Relaxed structures: Ta2NbN3

In Ta2NbN3, every Nb atom was replaced by V, Mo or W. Each began in the structure of Ta2NbN3, and the atoms and the lattice relaxed within its symmetry.

Ta2NbN3 (P-62c), relaxed in LDA (VASP):
{"group": "P-62c", "cell": {"a": 5.165, "c": 5.756}, "sites": [["N", "6g", 0, 0.3922, 0], ["Nb", "2c", "1/3", "2/3", 0.25], ["Ta", "2a", 0, 0, 0], ["Ta", "2d", "1/3", "2/3", 0.75]]}

Ta2NbN3 (P-62c), relaxed in r2SCAN+SOC (our DFT code):
{"group": "P-62c", "cell": {"a": 5.207, "c": 5.823}, "sites": [["N", "6g", 0, 0.3903, 0], ["Nb", "2c", "1/3", "2/3", 0.25], ["Ta", "2a", 0, 0, 0], ["Ta", "2d", "1/3", "2/3", 0.75]]}

Ta2NbN3 (P-62c), relaxed in HSE03+SOC (our DFT code):
{"group": "P-62c", "cell": {"a": 5.186, "c": 5.806}, "sites": [["N", "6g", 0, 0.3915, 0], ["Nb", "2c", "1/3", "2/3", 0.25], ["Ta", "2a", 0, 0, 0], ["Ta", "2d", "1/3", "2/3", 0.75]]}

Ta2VN3 (P-62c), relaxed in PBEsol (our DFT code):
{"group": "P-62c", "cell": {"a": 5.096, "c": 5.619}, "sites": [["N", "6g", 0, 0.3957, 0], ["Ta", "2a", 0, 0, 0], ["Ta", "2d", "1/3", "2/3", 0.75], ["V", "2c", "1/3", "2/3", 0.25]]}

Ta2VN3 (P-62c), relaxed in LDA (VASP):
{"group": "P-62c", "cell": {"a": 5.075, "c": 5.585}, "sites": [["N", "6g", 0, 0.3962, 0], ["Ta", "2a", 0, 0, 0], ["Ta", "2d", "1/3", "2/3", 0.75], ["V", "2c", "1/3", "2/3", 0.25]]}

Ta2VN3 (P-62c), relaxed in r2SCAN+SOC (our DFT code):
{"group": "P-62c", "cell": {"a": 5.117, "c": 5.649}, "sites": [["N", "6g", 0, 0.394, 0], ["Ta", "2a", 0, 0, 0], ["Ta", "2d", "1/3", "2/3", 0.75], ["V", "2c", "1/3", "2/3", 0.25]]}

Ta2VN3 (P-62c), relaxed in OFR2 (VASP):
{"group": "P-62c", "cell": {"a": 5.119, "c": 5.641}, "sites": [["N", "6g", 0, 0.3951, 0], ["Ta", "2a", 0, 0, 0], ["Ta", "2d", "1/3", "2/3", 0.75], ["V", "2c", "1/3", "2/3", 0.25]]}

Ta2VN3 (P-62c), relaxed in HSE03+SOC (our DFT code):
{"group": "P-62c", "cell": {"a": 5.096, "c": 5.637}, "sites": [["N", "6g", 0, 0.3947, 0], ["Ta", "2a", 0, 0, 0], ["Ta", "2d", "1/3", "2/3", 0.75], ["V", "2c", "1/3", "2/3", 0.25]]}

Ta2VN3 (P-62c), relaxed in HSE06 (our DFT code):
{"group": "P-62c", "cell": {"a": 5.093, "c": 5.637}, "sites": [["N", "6g", 0, 0.3949, 0], ["Ta", "2a", 0, 0, 0], ["Ta", "2d", "1/3", "2/3", 0.75], ["V", "2c", "1/3", "2/3", 0.25]]}

Ta2MoN3 (P-62c), relaxed in PBEsol (our DFT code):
{"group": "P-62c", "cell": {"a": 5.157, "c": 5.749}, "sites": [["Mo", "2c", "1/3", "2/3", 0.25], ["N", "6g", 0, 0.3912, 0], ["Ta", "2a", 0, 0, 0], ["Ta", "2d", "1/3", "2/3", 0.75]]}

Ta2MoN3 (P-62c), relaxed in LDA (VASP):
{"group": "P-62c", "cell": {"a": 5.137, "c": 5.72}, "sites": [["Mo", "2c", "1/3", "2/3", 0.25], ["N", "6g", 0, 0.3916, 0], ["Ta", "2a", 0, 0, 0], ["Ta", "2d", "1/3", "2/3", 0.75]]}

Ta2MoN3 (P-62c), relaxed in r2SCAN+SOC (our DFT code):
{"group": "P-62c", "cell": {"a": 5.184, "c": 5.777}, "sites": [["Mo", "2c", "1/3", "2/3", 0.25], ["N", "6g", 0, 0.3891, 0], ["Ta", "2a", 0, 0, 0], ["Ta", "2d", "1/3", "2/3", 0.75]]}

Ta2MoN3 (P-62c), relaxed in OFR2 (VASP):
{"group": "P-62c", "cell": {"a": 5.183, "c": 5.766}, "sites": [["Mo", "2c", "1/3", "2/3", 0.25], ["N", "6g", 0, 0.3902, 0], ["Ta", "2a", 0, 0, 0], ["Ta", "2d", "1/3", "2/3", 0.75]]}

Ta2MoN3 (P-62c), relaxed in HSE03+SOC (our DFT code):
{"group": "P-62c", "cell": {"a": 5.166, "c": 5.752}, "sites": [["Mo", "2c", "1/3", "2/3", 0.25], ["N", "6g", 0, 0.3898, 0], ["Ta", "2a", 0, 0, 0], ["Ta", "2d", "1/3", "2/3", 0.75]]}

Ta2MoN3 (P-62c), relaxed in HSE06 (our DFT code):
{"group": "P-62c", "cell": {"a": 5.166, "c": 5.747}, "sites": [["Mo", "2c", "1/3", "2/3", 0.25], ["N", "6g", 0, 0.3898, 0], ["Ta", "2a", 0, 0, 0], ["Ta", "2d", "1/3", "2/3", 0.75]]}

Ta2WN3 (P-62c), relaxed in PBEsol (our DFT code):
{"group": "P-62c", "cell": {"a": 5.152, "c": 5.765}, "sites": [["N", "6g", 0, 0.3927, 0], ["Ta", "2a", 0, 0, 0], ["Ta", "2d", "1/3", "2/3", 0.75], ["W", "2c", "1/3", "2/3", 0.25]]}

Ta2WN3 (P-62c), relaxed in LDA (VASP):
{"group": "P-62c", "cell": {"a": 5.135, "c": 5.74}, "sites": [["N", "6g", 0, 0.3928, 0], ["Ta", "2a", 0, 0, 0], ["Ta", "2d", "1/3", "2/3", 0.75], ["W", "2c", "1/3", "2/3", 0.25]]}

Ta2WN3 (P-62c), relaxed in r2SCAN+SOC (our DFT code):
{"group": "P-62c", "cell": {"a": 5.177, "c": 5.79}, "sites": [["N", "6g", 0, 0.3909, 0], ["Ta", "2a", 0, 0, 0], ["Ta", "2d", "1/3", "2/3", 0.75], ["W", "2c", "1/3", "2/3", 0.25]]}

Ta2WN3 (P-62c), relaxed in OFR2 (VASP):
{"group": "P-62c", "cell": {"a": 5.179, "c": 5.782}, "sites": [["N", "6g", 0, 0.3915, 0], ["Ta", "2a", 0, 0, 0], ["Ta", "2d", "1/3", "2/3", 0.75], ["W", "2c", "1/3", "2/3", 0.25]]}

Ta2WN3 (P-62c), relaxed in HSE03+SOC (our DFT code):
{"group": "P-62c", "cell": {"a": 5.161, "c": 5.773}, "sites": [["N", "6g", 0, 0.3918, 0], ["Ta", "2a", 0, 0, 0], ["Ta", "2d", "1/3", "2/3", 0.75], ["W", "2c", "1/3", "2/3", 0.25]]}

Ta2WN3 (P-62c), relaxed in HSE06 (our DFT code):
{"group": "P-62c", "cell": {"a": 5.162, "c": 5.762}, "sites": [["N", "6g", 0, 0.3917, 0], ["Ta", "2a", 0, 0, 0], ["Ta", "2d", "1/3", "2/3", 0.75], ["W", "2c", "1/3", "2/3", 0.25]]}

Ta2WN3 (P-62c), held on the lattice of Ta2NbN3, relaxed in r2SCAN (our DFT code):
{"group": "P-62c", "cell": {"a": 5.209, "c": 5.824}, "sites": [["N", "6g", 0, 0.3902, 0], ["Ta", "2a", 0, 0, 0], ["Ta", "2d", "1/3", "2/3", 0.75], ["W", "2c", "1/3", "2/3", 0.25]]}

Ta2WN3 (P-62c), held on the lattice of Ta2NbN3, relaxed in PBEsol (our DFT code):
{"group": "P-62c", "cell": {"a": 5.185, "c": 5.788}, "sites": [["N", "6g", 0, 0.3918, 0], ["Ta", "2a", 0, 0, 0], ["Ta", "2d", "1/3", "2/3", 0.75], ["W", "2c", "1/3", "2/3", 0.25]]}

Ta2WN3 (P-62c), held on the lattice of Ta2NbN3, relaxed in LDA (VASP):
{"group": "P-62c", "cell": {"a": 5.165, "c": 5.756}, "sites": [["N", "6g", 0, 0.392, 0], ["Ta", "2a", 0, 0, 0], ["Ta", "2d", "1/3", "2/3", 0.75], ["W", "2c", "1/3", "2/3", 0.25]]}

Ta2WN3 (P-62c), held on the lattice of Ta2NbN3, relaxed in r2SCAN+SOC (our DFT code):
{"group": "P-62c", "cell": {"a": 5.207, "c": 5.823}, "sites": [["N", "6g", 0, 0.39, 0], ["Ta", "2a", 0, 0, 0], ["Ta", "2d", "1/3", "2/3", 0.75], ["W", "2c", "1/3", "2/3", 0.25]]}

Ta2WN3 (P-62c), held on the lattice of Ta2NbN3, relaxed in OFR2 (VASP):
{"group": "P-62c", "cell": {"a": 5.205, "c": 5.806}, "sites": [["N", "6g", 0, 0.3907, 0], ["Ta", "2a", 0, 0, 0], ["Ta", "2d", "1/3", "2/3", 0.75], ["W", "2c", "1/3", "2/3", 0.25]]}

Ta2WN3 (P-62c), held on the lattice of Ta2NbN3, relaxed in HSE03+SOC (our DFT code):
{"group": "P-62c", "cell": {"a": 5.186, "c": 5.806}, "sites": [["N", "6g", 0, 0.391, 0], ["Ta", "2a", 0, 0, 0], ["Ta", "2d", "1/3", "2/3", 0.75], ["W", "2c", "1/3", "2/3", 0.25]]}

Ta2WN3 (P-62c), held on the lattice of Ta2NbN3, relaxed in HSE06 (our DFT code):
{"group": "P-62c", "cell": {"a": 5.184, "c": 5.804}, "sites": [["N", "6g", 0, 0.3911, 0], ["Ta", "2a", 0, 0, 0], ["Ta", "2d", "1/3", "2/3", 0.75], ["W", "2c", "1/3", "2/3", 0.25]]}
